Relaxed structures: Rh3Zn2Sb

In Rh3Zn2Sb, every Zn atom was replaced by Ag, Cd or Hg. Each began in the structure of Rh3Zn2Sb, and the atoms and the lattice relaxed within its symmetry.

Rh3Zn2Sb (P-3m1), relaxed in r2SCAN+D3(BJ)-ATM+SOC:
{"group": "P-3m1", "cell": {"a": 4.332, "c": 5.314}, "sites": [["Rh", "1a", 0, 0, 0], ["Rh", "2d", "1/3", "2/3", 0.3408], ["Sb", "1b", 0, 0, 0.5], ["Zn", "2d", "1/3", "2/3", 0.8584]]}

Rh3Zn2Sb (P-3m1), relaxed in HSE12s+SOC:
{"group": "P-3m1", "cell": {"a": 4.336, "c": 5.288}, "sites": [["Rh", "1a", 0, 0, 0], ["Rh", "2d", "1/3", "2/3", 0.3437], ["Sb", "1b", 0, 0, 0.5], ["Zn", "2d", "1/3", "2/3", 0.8575]]}

Rh3Ag2Sb (P-3m1), relaxed in PBEsol:
{"group": "P-3m1", "cell": {"a": 4.437, "c": 5.44}, "sites": [["Ag", "2d", "1/3", "2/3", 0.8578], ["Rh", "1a", 0, 0, 0], ["Rh", "2d", "1/3", "2/3", 0.3551], ["Sb", "1b", 0, 0, 0.5]]}

Rh3Ag2Sb (P-3m1), relaxed in r2SCAN+D3(BJ)-ATM+SOC:
{"group": "P-3m1", "cell": {"a": 4.454, "c": 5.46}, "sites": [["Ag", "2d", "1/3", "2/3", 0.8591], ["Rh", "1a", 0, 0, 0], ["Rh", "2d", "1/3", "2/3", 0.3566], ["Sb", "1b", 0, 0, 0.5]]}

Rh3Ag2Sb (P-3m1), relaxed in HSE12s+SOC:
{"group": "P-3m1", "cell": {"a": 4.447, "c": 5.458}, "sites": [["Ag", "2d", "1/3", "2/3", 0.8583], ["Rh", "1a", 0, 0, 0], ["Rh", "2d", "1/3", "2/3", 0.3587], ["Sb", "1b", 0, 0, 0.5]]}

Rh3Ag2Sb (P-3m1), relaxed in HSE06:
{"group": "P-3m1", "cell": {"a": 4.452, "c": 5.471}, "sites": [["Ag", "2d", "1/3", "2/3", 0.858], ["Rh", "1a", 0, 0, 0], ["Rh", "2d", "1/3", "2/3", 0.3577], ["Sb", "1b", 0, 0, 0.5]]}

Rh3Cd2Sb (P-3m1), relaxed in PBEsol:
{"group": "P-3m1", "cell": {"a": 4.494, "c": 5.518}, "sites": [["Cd", "2d", "1/3", "2/3", 0.857], ["Rh", "1a", 0, 0, 0], ["Rh", "2d", "1/3", "2/3", 0.3582], ["Sb", "1b", 0, 0, 0.5]]}

Rh3Cd2Sb (P-3m1), relaxed in r2SCAN+D3(BJ)-ATM+SOC:
{"group": "P-3m1", "cell": {"a": 4.508, "c": 5.535}, "sites": [["Cd", "2d", "1/3", "2/3", 0.8572], ["Rh", "1a", 0, 0, 0], ["Rh", "2d", "1/3", "2/3", 0.3581], ["Sb", "1b", 0, 0, 0.5]]}

Rh3Cd2Sb (P-3m1), relaxed in HSE12s+SOC:
{"group": "P-3m1", "cell": {"a": 4.501, "c": 5.517}, "sites": [["Cd", "2d", "1/3", "2/3", 0.8563], ["Rh", "1a", 0, 0, 0], ["Rh", "2d", "1/3", "2/3", 0.3591], ["Sb", "1b", 0, 0, 0.5]]}

Rh3Cd2Sb (P-3m1), relaxed in HSE06:
{"group": "P-3m1", "cell": {"a": 4.51, "c": 5.531}, "sites": [["Cd", "2d", "1/3", "2/3", 0.8565], ["Rh", "1a", 0, 0, 0], ["Rh", "2d", "1/3", "2/3", 0.3589], ["Sb", "1b", 0, 0, 0.5]]}

Rh3Hg2Sb (P-3m1), unstable to distortion according to a learned potential, relaxed in PBEsol:
{"group": "P-3m1", "cell": {"a": 4.528, "c": 5.581}, "sites": [["Hg", "2d", "1/3", "2/3", 0.8555], ["Rh", "1a", 0, 0, 0], ["Rh", "2d", "1/3", "2/3", 0.3592], ["Sb", "1b", 0, 0, 0.5]]}

Rh3Hg2Sb (P-3m1), unstable to distortion according to a learned potential, relaxed in r2SCAN+D3(BJ)-ATM+SOC:
{"group": "P-3m1", "cell": {"a": 4.541, "c": 5.599}, "sites": [["Hg", "2d", "1/3", "2/3", 0.8577], ["Rh", "1a", 0, 0, 0], ["Rh", "2d", "1/3", "2/3", 0.362], ["Sb", "1b", 0, 0, 0.5]]}

Rh3Hg2Sb (P-3m1), unstable to distortion according to a learned potential, relaxed in HSE12s+SOC:
{"group": "P-3m1", "cell": {"a": 4.521, "c": 5.585}, "sites": [["Hg", "2d", "1/3", "2/3", 0.858], ["Rh", "1a", 0, 0, 0], ["Rh", "2d", "1/3", "2/3", 0.3643], ["Sb", "1b", 0, 0, 0.5]]}

Rh3Hg2Sb (P-3m1), unstable to distortion according to a learned potential, relaxed in HSE06:
{"group": "P-3m1", "cell": {"a": 4.534, "c": 5.605}, "sites": [["Hg", "2d", "1/3", "2/3", 0.8577], ["Rh", "1a", 0, 0, 0], ["Rh", "2d", "1/3", "2/3", 0.3636], ["Sb", "1b", 0, 0, 0.5]]}

Rh3Cd2Sb (P-3m1), held on the lattice of Rh3Zn2Sb, relaxed in r2SCAN:
{"group": "P-3m1", "cell": {"a": 4.344, "c": 5.328}, "sites": [["Cd", "2d", "1/3", "2/3", 0.8528], ["Rh", "1a", 0, 0, 0], ["Rh", "2d", "1/3", "2/3", 0.3529], ["Sb", "1b", 0, 0, 0.5]]}

Rh3Cd2Sb (P-3m1), held on the lattice of Rh3Zn2Sb, relaxed in PBEsol:
{"group": "P-3m1", "cell": {"a": 4.326, "c": 5.305}, "sites": [["Cd", "2d", "1/3", "2/3", 0.8526], ["Rh", "1a", 0, 0, 0], ["Rh", "2d", "1/3", "2/3", 0.3528], ["Sb", "1b", 0, 0, 0.5]]}

Rh3Cd2Sb (P-3m1), held on the lattice of Rh3Zn2Sb, relaxed in r2SCAN+D3(BJ)-ATM+SOC:
{"group": "P-3m1", "cell": {"a": 4.332, "c": 5.314}, "sites": [["Cd", "2d", "1/3", "2/3", 0.8525], ["Rh", "1a", 0, 0, 0], ["Rh", "2d", "1/3", "2/3", 0.3525], ["Sb", "1b", 0, 0, 0.5]]}

Rh3Cd2Sb (P-3m1), held on the lattice of Rh3Zn2Sb, relaxed in HSE12s+SOC:
{"group": "P-3m1", "cell": {"a": 4.336, "c": 5.288}, "sites": [["Cd", "2d", "1/3", "2/3", 0.8526], ["Rh", "1a", 0, 0, 0], ["Rh", "2d", "1/3", "2/3", 0.3538], ["Sb", "1b", 0, 0, 0.5]]}

Rh3Cd2Sb (P-3m1), held on the lattice of Rh3Zn2Sb, relaxed in HSE06:
{"group": "P-3m1", "cell": {"a": 4.344, "c": 5.303}, "sites": [["Cd", "2d", "1/3", "2/3", 0.8527], ["Rh", "1a", 0, 0, 0], ["Rh", "2d", "1/3", "2/3", 0.3537], ["Sb", "1b", 0, 0, 0.5]]}
